Relaxed structures: Pb2Bi2Te5

In Pb2Bi2Te5, one Pb atom in 8 was replaced by Al, In or Au. All runs used one cell of 36 atoms, in which the atoms and the lattice relaxed.

Pb2Bi2Te5 (P-3m1), relaxed in rev-vdW-DF2 (CP2K):
{"group": "P-3m1", "cell": {"a": 4.534, "c": 18.537}, "sites": [["Bi", "2d", "1/3", "2/3", 0.1092], ["Pb", "2c", 0, 0, 0.3389], ["Te", "1a", 0, 0, 0], ["Te", "2d", "1/3", "2/3", 0.4257], ["Te", "2d", "1/3", "2/3", 0.7986]]}

Al substituting for Pb in Pb2Bi2Te5 (P-3m1), 1 in 8, relaxed in r2SCAN+rVV10 (our DFT code):
{"group": "P3m1", "cell": {"a": 8.927, "c": 18.336}, "sites": [["Al", "1a", 0, 0, 0.3841], ["Bi", "1b", "1/3", "2/3", 0.1106], ["Bi", "1c", "2/3", "1/3", 0.8926], ["Bi", "3d", 0.1669, 0.3338, 0.8913], ["Bi", "3d", 0.3342, 0.1671, 0.1063], ["Pb", "1a", 0, 0, 0.665], ["Pb", "3d", 0.0126, 0.5063, 0.3277], ["Pb", "3d", 0.5015, 0.003, 0.6642], ["Te", "1a", 0, 0, 0.9999], ["Te", "1b", "1/3", "2/3", 0.4204], ["Te", "1b", "1/3", "2/3", 0.7997], ["Te", "1c", "2/3", "1/3", 0.1984], ["Te", "1c", "2/3", "1/3", 0.5754], ["Te", "3d", 0.0014, 0.5007, 0.0007], ["Te", "3d", 0.1644, 0.3287, 0.2002], ["Te", "3d", 0.1672, 0.3343, 0.579], ["Te", "3d", 0.3264, 0.1632, 0.4148], ["Te", "3d", 0.3338, 0.1669, 0.8004]]}

Al substituting for Pb in Pb2Bi2Te5 (P-3m1), 1 in 8, relaxed in rVV10 (our DFT code):
{"group": "P3m1", "cell": {"a": 9.104, "c": 18.311}, "sites": [["Al", "1a", 0, 0, 0.3786], ["Bi", "1b", "1/3", "2/3", 0.1143], ["Bi", "1c", "2/3", "1/3", 0.8921], ["Bi", "3d", 0.1671, 0.3342, 0.8886], ["Bi", "3d", 0.3336, 0.1668, 0.1089], ["Pb", "1a", 0, 0, 0.6619], ["Pb", "3d", 0.0101, 0.5051, 0.3328], ["Pb", "3d", 0.5023, 0.0046, 0.6603], ["Te", "1a", 0, 0, 0.9999], ["Te", "1b", "1/3", "2/3", 0.4262], ["Te", "1b", "1/3", "2/3", 0.7954], ["Te", "1c", "2/3", "1/3", 0.2021], ["Te", "1c", "2/3", "1/3", 0.5678], ["Te", "3d", 0.0018, 0.5009, 0.0009], ["Te", "3d", 0.1639, 0.3278, 0.2042], ["Te", "3d", 0.1673, 0.3347, 0.5744], ["Te", "3d", 0.3228, 0.1614, 0.4198], ["Te", "3d", 0.3344, 0.1672, 0.7974]]}

Al substituting for Pb in Pb2Bi2Te5 (P-3m1), 1 in 8, relaxed in rev-vdW-DF2 (CP2K):
{"group": "P3m1", "cell": {"a": 9.064, "c": 18.437}, "sites": [["Al", "1a", 0, 0, 0.3719], ["Bi", "1b", "1/3", "2/3", 0.1167], ["Bi", "1c", "2/3", "1/3", 0.8952], ["Bi", "3d", 0.167, 0.3341, 0.8892], ["Bi", "3d", 0.3338, 0.1669, 0.1081], ["Pb", "1a", 0, 0, 0.6617], ["Pb", "3d", 0.0096, 0.5048, 0.3329], ["Pb", "3d", 0.5021, 0.0041, 0.6596], ["Te", "1a", 0, 0, 0.9999], ["Te", "1b", "1/3", "2/3", 0.4249], ["Te", "1b", "1/3", "2/3", 0.7966], ["Te", "1c", "2/3", "1/3", 0.2009], ["Te", "1c", "2/3", "1/3", 0.5683], ["Te", "3d", 0.003, 0.5015, 0.0017], ["Te", "3d", 0.1626, 0.3253, 0.2043], ["Te", "3d", 0.167, 0.334, 0.5744], ["Te", "3d", 0.3203, 0.1602, 0.4186], ["Te", "3d", 0.3355, 0.1677, 0.799]]}

In substituting for Pb in Pb2Bi2Te5 (P-3m1), 1 in 8, relaxed in r2SCAN+rVV10 (our DFT code):
{"group": "P3m1", "cell": {"a": 8.909, "c": 18.277}, "sites": [["Bi", "1b", "1/3", "2/3", 0.1159], ["Bi", "1c", "2/3", "1/3", 0.8957], ["Bi", "3d", 0.1671, 0.3342, 0.8903], ["Bi", "3d", 0.3327, 0.1664, 0.1088], ["In", "1a", 0, 0, 0.3461], ["Pb", "1a", 0, 0, 0.6635], ["Pb", "3d", 0.0038, 0.5019, 0.3334], ["Pb", "3d", 0.5014, 0.0028, 0.662], ["Te", "1a", 0, 0, 0.9997], ["Te", "1b", "1/3", "2/3", 0.4226], ["Te", "1b", "1/3", "2/3", 0.7978], ["Te", "1c", "2/3", "1/3", 0.2004], ["Te", "1c", "2/3", "1/3", 0.5724], ["Te", "3d", 0.0029, 0.5015, 0.0016], ["Te", "3d", 0.162, 0.324, 0.2041], ["Te", "3d", 0.1667, 0.3335, 0.5765], ["Te", "3d", 0.3313, 0.1656, 0.4186], ["Te", "3d", 0.3349, 0.1675, 0.8001]]}

In substituting for Pb in Pb2Bi2Te5 (P-3m1), 1 in 8, relaxed in rVV10 (our DFT code):
{"group": "P3m1", "cell": {"a": 9.099, "c": 18.272}, "sites": [["Bi", "1b", "1/3", "2/3", 0.1156], ["Bi", "1c", "2/3", "1/3", 0.8929], ["Bi", "3d", 0.1671, 0.3342, 0.8887], ["Bi", "3d", 0.3327, 0.1664, 0.1101], ["In", "1a", 0, 0, 0.3502], ["Pb", "1a", 0, 0, 0.661], ["Pb", "3d", 0.0027, 0.5013, 0.3366], ["Pb", "3d", 0.5014, 0.0027, 0.6602], ["Te", "1a", 0, 0, 0.9994], ["Te", "1b", "1/3", "2/3", 0.4266], ["Te", "1b", "1/3", "2/3", 0.7947], ["Te", "1c", "2/3", "1/3", 0.203], ["Te", "1c", "2/3", "1/3", 0.5685], ["Te", "3d", 0.0023, 0.5012, 0.0009], ["Te", "3d", 0.1631, 0.3263, 0.2059], ["Te", "3d", 0.1671, 0.3341, 0.5731], ["Te", "3d", 0.333, 0.1665, 0.4238], ["Te", "3d", 0.3346, 0.1673, 0.7968]]}

In substituting for Pb in Pb2Bi2Te5 (P-3m1), 1 in 8, relaxed in rev-vdW-DF2 (CP2K):
{"group": "P3m1", "cell": {"a": 9.062, "c": 18.402}, "sites": [["Bi", "1b", "1/3", "2/3", 0.1166], ["Bi", "1c", "2/3", "1/3", 0.8951], ["Bi", "3d", 0.167, 0.3341, 0.8894], ["Bi", "3d", 0.3329, 0.1664, 0.1094], ["In", "1a", 0, 0, 0.3478], ["Pb", "1a", 0, 0, 0.661], ["Pb", "3d", 0.0026, 0.5013, 0.3365], ["Pb", "3d", 0.5013, 0.0026, 0.6595], ["Te", "1a", 0, 0, 0.9995], ["Te", "1b", "1/3", "2/3", 0.4257], ["Te", "1b", "1/3", "2/3", 0.7959], ["Te", "1c", "2/3", "1/3", 0.202], ["Te", "1c", "2/3", "1/3", 0.5689], ["Te", "3d", 0.003, 0.5015, 0.0014], ["Te", "3d", 0.1623, 0.3247, 0.2054], ["Te", "3d", 0.1668, 0.3336, 0.5734], ["Te", "3d", 0.3314, 0.1657, 0.4224], ["Te", "3d", 0.3353, 0.1676, 0.7984]]}
